Relaxed structures: MoSeTe

In MoSeTe, every Mo atom was replaced by Ti, Zr, W or Re. Each began in the structure of MoSeTe, and the atoms and the lattice relaxed within its symmetry.

TiSeTe (R3m), relaxed in PBE+D3(BJ) (GPAW) (doubtful):
{"group": "R3m", "cell": {"a": 3.549, "c": 19.488}, "sites": [["Se", "3a", 0, 0, 0.2496], ["Te", "3a", 0, 0, 0.4241], ["Ti", "3a", 0, 0, 0.66]]}

TiSeTe (R3m), held on the lattice of MoSeTe, relaxed in PBE+D3(BJ) (GPAW):
{"group": "R3m", "cell": {"a": 3.391, "c": 19.69}, "sites": [["Se", "3a", 0, 0, 0.7527], ["Te", "3a", 0, 0, 0.5735], ["Ti", "3a", 0, 0, 0.3401]]}
